Relaxed structures: Fe3AlC

In Fe3AlC, a fraction x of the Al atoms was replaced by In. Every composition used one cell of 10 atoms with 2 of these sites, and the atoms and the lattice relaxed.

Fe3AlC (Pm-3m), spin-polarized, relaxed in AM05 (VASP):
{"group": "Pm-3m", "cell": {"a": 3.694}, "sites": [["Al", "1a", 0, 0, 0], ["C", "1b", 0.5, 0.5, 0.5], ["Fe", "3c", 0, 0.5, 0.5]]}

Fe6AlInC2 (Fm-3m), spin-polarized, relaxed in AM05 (VASP):
{"group": "Fm-3m", "cell": {"a": 7.52}, "sites": [["Al", "4b", 0, 0, 0.5], ["C", "8c", 0.25, 0.25, 0.25], ["Fe", "24d", 0, 0.25, 0.25], ["In", "4a", 0, 0, 0]]}

Fe6AlInC2 (Fm-3m), spin-polarized, relaxed in r2SCAN (our DFT code) (doubtful):
{"group": "Fm-3m", "cell": {"a": 7.701}, "sites": [["Al", "4b", 0, 0, 0.5], ["C", "8c", 0.25, 0.25, 0.25], ["Fe", "24d", 0, 0.25, 0.25], ["In", "4a", 0, 0, 0]]}

Fe3InC (Pm-3m), spin-polarized, relaxed in PBEsol (our DFT code):
{"group": "Pm-3m", "cell": {"a": 3.809}, "sites": [["C", "1b", 0.5, 0.5, 0.5], ["Fe", "3c", 0, 0.5, 0.5], ["In", "1a", 0, 0, 0]]}
